Computed properties of Nb2ZrS4Te2 (P-3m1)

Nb2ZrS4Te2 was modelled from Hf2ZrS4Te2 (P-3m1; itself made from HfS2 by substitution) by replacing Hf by Nb.

The geometry is from r2SCAN+rVV10 (VASP, 500 eV cutoff) under symmetry constraints. Single-point runs followed with the hybrid HSE06 (VASP). Values from rev-vdW-DF2 (VASP) follow a separate relaxation.

Computing times, on virtual CPUs of a shared AMD EPYC server
Method | k-points | One run
r2SCAN+rVV10 (VASP) | 9×9×2 | not given
rev-vdW-DF2 (VASP) | 9×9×2 | not given
N12-SX (VASP) | 5×5×1 | not given
HSE06 (VASP) | 10×10×2 | not given
PBEsol+DMFT (w2dynamics) | 10×10×2 | 11 min on 8 CPUs
One run is the wall time to compute the 9-atom cell from scratch, at fixed geometry with those k-points, plus any analysis of its bands, orbitals and charges, which differs between methods. HSE06 (VASP) takes its exact exchange from every second k-point along each axis. DMFT's k-points and times are for primitive cells, which can have fewer atoms, and one run covers its bands and all the iterations of its loop.

The formation energy's elemental references include the S8 molecule. HSE06 tends to make a metal's bands too wide and its moments too large, so a GGA is often nearer to measurement. The density of states is a broadened average over interpolated bands, and can be 20% or more from the value at the Fermi level itself.

The crystal is trigonal (P-3m1). Its primitive cell in JSON:
{"lattice_angstrom": [[3.5741, 0.0, 0.0], [-1.7871, 3.0953, 0.0], [0.0, 0.0, 18.7397]], "species": ["S", "S", "S", "S", "Zr", "Te", "Te", "Nb", "Nb"], "fractional": [[0.3333, 0.6667, 0.0801], [0.6667, 0.3333, 0.5755], [0.3333, 0.6667, 0.4245], [0.6667, 0.3333, 0.9199], [0.0, 0.0, 0.0], [0.6667, 0.3333, 0.2486], [0.3333, 0.6667, 0.7514], [0.0, 0.0, 0.3511], [0.0, 0.0, 0.6489]]}

Property | r2SCAN+rVV10 | HSE06 | rev-vdW-DF2
Formation energy (eV/atom) | −1.183 | n/a | −1.088
Volume per atom (Å³) | 23.04 | n/a | 22.45
Density of states at E_F (states/eV per atom) | 0.61 | 0.47 | 0.62

It has no band gap in r2SCAN+rVV10, and the states at the Fermi level are mainly Nb d. It has none in HSE06 either. Dynamical mean-field theory (PBEsol+DMFT in w2dynamics; U = 3 eV and J = 0.48 eV on Nb d; a static U of 3 eV on S p and 2 eV on Te p) describes the paramagnet at 600 K. Such results depend on U and J, and some true Mott insulators stay metals. The paramagnet is a Fermi liquid. It has a mass enhancement of 1.2 and no large unscreened d moment.